Crystal record: Sr4Fe5P5 (Cmcm)

The starting structure is that of Sr4Pd5P5 (Cmcm), with Pd replaced by Fe.

VASP relaxed the atoms and the lattice in PBE, with PBE PAW potentials (P, Fe_pv, Sr_sv), a 520 eV cutoff, Gaussian smearing of 0.1 eV and 7×3×7 k-points along the computed cell's own vectors. The spins are collinear and spin–orbit coupling is left out, so no moment has an orbital part. An atom's moment is the part within a sphere round it, so the atoms' moments needn't add up to the cell's. In a test, such moments on V to Ni lay typically 0.2 to 0.4 μB from measured ordered moments. In a test, a search of spin orders like the one below ended with antiparallel spins for three in four known antiferromagnets, and with parallel ones for seven in eight ferromagnets.

Computing times, on virtual CPUs of a shared Intel Xeon server
Method | k-points | Work | Runs | Total CPU time
PBE (VASP) | 7×3×7 | 1 cell of 28 atoms, relaxed | 7 | 65 h
A total includes any relaxation, mostly from another method's geometry, and further runs for band edges, spin states, other properties or references, whose cells and meshes can differ.

The PBE formation energy is against the pure elements, each relaxed by the same method, and has no fitted corrections. In a test on known compounds, such values lay typically 0.05 eV per atom from measured enthalpies, and over 0.18 in one case of ten. It doesn't show whether the crystal is stable against other compounds.

Net spin moment of the 28-atom cell: PBE gives 21.81 μB
Formation energy: PBE gives −0.473 eV/atom
Volume: PBE gives 19.54 Å³ per atom

In PBE the state given has parallel spins, and no gap or one of under 0.1 eV. Its spins started with sizes of 3 μB on Fe. The crystal was first relaxed from a start with parallel spins, and two other patterns of signs were then tried at that geometry. The first state is the one given. The nearest other had antiparallel spins that don't cancel, with a net moment of 4.68 μB for this cell, and lay 10 meV per atom of Fe above it. So small a difference leaves the true order open. The relaxation kept the symmetry of the atoms and their starting spins. Any distortions of under 0.02 Å were then averaged out.

The crystal is orthorhombic, Cmcm (No. 63), with a = 3.903 Å, b = 33.045 Å, c = 8.484 Å. These and the sites are of the conventional cell, and the computed one has 28 atoms.

Element | Site | Position | Spin moment in PBE (μB)
P | 4c | 0, 0.2541, 1/4 | 0.03
P | 4c | 0, 0.0431, 1/4 | −0.04
P | 4c | 0, 0.0407, 3/4 | −0.05
P | 4c | 0, 0.3595, 1/4 | 0.03
P | 4c | 0, 0.6530, 1/4 | 0.00
Fe | 4c | 0, 0.7210, 1/4 | 2.08
Fe | 4a | 0, 0, 0 | 2.50
Fe | 4c | 0, 0.1110, 3/4 | 1.82
Fe | 4c | 0, 0.1178, 1/4 | 2.15
Fe | 4c | 0, 0.5006, 1/4 | 2.08
Sr | 8f | 0, 0.1921, 0.5273 | 0.01
Sr | 8f | 0, 0.5777, 0.0059 | −0.02